In8As5Sb3 (Pmm2)

This crystal was modelled from In8P5Sb3 (Pm; itself made from InP by substitution) by replacing P by As, then rearranging the As and Sb atoms into a pattern of space group Pmm2.

Method
The geometry is from PBE (VASP, 450 eV cutoff) under symmetry constraints. Values from the machine-learned potential PET-OMat-S follow a separate relaxation.

Computing times, on virtual CPUs of a shared server
Method | k-points | One run
PBE (VASP) | 3×6×2 | 3.1 min on 6 CPUs
r2SCAN+rVV10 (VASP) | 3×6×2 | 6.4 min on 8 CPUs
HSE06 (VASP) | 2×4×1 | 4.2 min on 16 CPUs
PET-OMat-S | n/a | under 1 s on 1 CPU
One run is the wall time to compute the 16-atom cell from scratch, at fixed geometry with those k-points, plus any analysis of its bands, orbitals and charges, which differs between methods.

Structure
The crystal is orthorhombic (Pmm2). Its primitive cell in POSCAR format:
In8As5Sb3
1.0
-0.0104 0.0046 9.0097
4.4972 0.0014 0.0052
-0.0041 12.6965 -0.0065
As Sb In
5 3 8
Direct
0.2543 0 0.3794
0.0076 0.5 0.6251
0.5009 0.5 0.6251
0.5005 0.5 0.1341
0.0081 0.5 0.1341
0.7543 0 0.8795
0.7543 0 0.3802
0.2543 0 0.8799
0.0057 0 0.015
0.5028 0 0.015
0.7543 0.5 0.2461
0.2543 0.5 0.259
0.4935 0 0.506
0.015 0 0.506
0.2543 0.5 0.7453
0.7543 0.5 0.7421

Properties
Property | PBE | PET-OMat-S
Formation energy (eV/atom) | −0.177 | −0.173
Volume per atom (Å³) | 32.15 | 32.18
Bulk modulus (GPa) | n/a | 43

It has no band gap in PBE.

Stability
At 0 K, PET-OMat-S finds no imaginary vibration in a supercell of 64 atoms.